Cubic Cs3NaS from first principles

Cs3NaS was derived from Cs3NaSe (Pm-3m) by replacing Se by S.

Method
HSE06: hybrid DFT (VASP), gave the structure
r2SCAN: meta-GGA DFT (VASP), relaxed for itself
PET-MAD-S 1.6: machine-learned potential, relaxed for itself
mBJ: DFT with a model potential (VASP), at the HSE06 geometry

Computing times, on virtual CPUs of a shared Intel Xeon server
Method | k-points | One run
HSE06 (VASP) | 3×3×3 | 6.3 min on 2 CPUs
r2SCAN (VASP) | 4×4×4 | 1.9 min on 1 CPU
mBJ (VASP) | 4×4×4 | 1.8 min on 1 CPU
B3PW91 (VASP) | 2×2×2 | 2 min on 1 CPU
PET-MAD-S 1.6 | n/a | under 1 s on 1 CPU
One run is the wall time to compute the 5-atom cell from scratch, at fixed geometry with those k-points, plus any analysis of its bands, orbitals and charges, which differs between methods. Semilocal runs correct the energies, forces and stresses of HSE06 (VASP) for a coarse k-mesh, and a single run's time leaves them out.

The formation energy's elemental references include the S8 molecule.

Structure
{"space_group": "Pm-3m (No. 221)", "abc_angstrom": [6.855, 6.855, 6.855], "angles": [90, 90, 90], "sites": [["Na", "1a", 0, 0, 0], ["S", "1b", 0.5, 0.5, 0.5], ["Cs", "3c", 0, 0.5, 0.5]]}

Properties
Property | Method and value
Band gap (eV) | HSE06 gives 0.61, r2SCAN gives 0.51, mBJ gives 0.57
Formation energy (eV/atom) | HSE06 gives −0.588, r2SCAN gives −0.663, PET-MAD-S 1.6 gives −0.659
Volume per atom (Å³) | HSE06 gives 64.42, r2SCAN gives 65.08, PET-MAD-S 1.6 gives 64.28
Bulk modulus (GPa) | PET-MAD-S 1.6 gives 8
Harmonic-mean electron mass (m_e) | r2SCAN gives 0.317, mBJ gives 0.358
Harmonic-mean hole mass (m_e) | r2SCAN gives 1.05, mBJ gives 1.10
Shear modulus (GPa) | PET-MAD-S 1.6 gives 4

In HSE06 the gap is indirect. The hybrid B3PW91 in the program VASP disagrees on the band gap, giving 1.16 eV. Local-orbital PBEsol in the program SIESTA disagrees on the volume per atom, giving 58.96 Å³.

Stability
At 0 K, PBEsol in the program VASP finds no imaginary vibration at the zone centre, though PET-MAD-S 1.6 finds a vibration that is very soft or unstable.